Relaxed structures: GaSb

In strained GaSb, one Ga atom in 16 was replaced by Si, Zn or Hg. All runs used one cell of 32 atoms, in which the atoms and the lattice normal to the strained plane relaxed.

GaSb (R3m), under -1.5% of biaxial strain in the (111) plane, relaxed in PBE (VASP):
{"group": "R3m", "cell": {"a": 4.328, "c": 10.842}, "sites": [["Ga", "3a", 0, 0, 0.0011], ["Sb", "3a", 0, 0, 0.2489]]}

Si substituting for Ga in GaSb (R3m), under -1.5% of biaxial strain in the (111) plane, 1 in 16, relaxed in PBE (VASP):
{"group": "R3m", "cell": {"a": 17.313, "c": 10.883}, "sites": [["Ga", "9b", 0.0825, 0.165, 0.6665], ["Ga", "9b", 0.1667, 0.3335, 0.3346], ["Ga", "9b", 0.1678, 0.0839, 0.3327], ["Ga", "18c", 0.0846, 0.4164, 0.6696], ["Sb", "3a", 0, 0, 0.2461], ["Sb", "9b", 0.001, 0.5005, 0.2492], ["Sb", "9b", 0.0825, 0.1649, 0.916], ["Sb", "9b", 0.1668, 0.0834, 0.5805], ["Sb", "18c", 0.0828, 0.4155, 0.9162], ["Si", "3a", 0, 0, 0.0007]]}

Zn substituting for Ga in GaSb (R3m), under -1.5% of biaxial strain in the (111) plane, 1 in 16, relaxed in PBE (VASP):
{"group": "R3m", "cell": {"a": 17.313, "c": 10.812}, "sites": [["Ga", "9b", 0, 0.5, 0.001], ["Ga", "9b", 0.0838, 0.1677, 0.6699], ["Ga", "9b", 0.1649, 0.0824, 0.3351], ["Ga", "18c", 0.0014, 0.2501, 0.9995], ["Sb", "3a", 0, 0, 0.2457], ["Sb", "9b", 0.082, 0.164, 0.9167], ["Sb", "9b", 0.1664, 0.0832, 0.5833], ["Sb", "9b", 0.167, 0.334, 0.5824], ["Sb", "18c", 0, 0.2494, 0.2484], ["Zn", "3a", 0, 0, 0.0018]]}

Hg substituting for Ga in GaSb (R3m), under -1.5% of biaxial strain in the (111) plane, 1 in 16, relaxed in PBE (VASP):
{"group": "R3m", "cell": {"a": 17.313, "c": 10.896}, "sites": [["Ga", "9b", 0.0001, 0.5, 0.0015], ["Ga", "9b", 0.0843, 0.1686, 0.6673], ["Ga", "9b", 0.1667, 0.0834, 0.3377], ["Ga", "18c", 0.0011, 0.2516, 0], ["Hg", "3a", 0, 0, 0.0041], ["Sb", "3a", 0, 0, 0.258], ["Sb", "9b", 0.0859, 0.1717, 0.9121], ["Sb", "9b", 0.167, 0.0835, 0.5843], ["Sb", "9b", 0.1674, 0.3348, 0.5809], ["Sb", "18c", 0.0009, 0.2494, 0.2478]]}
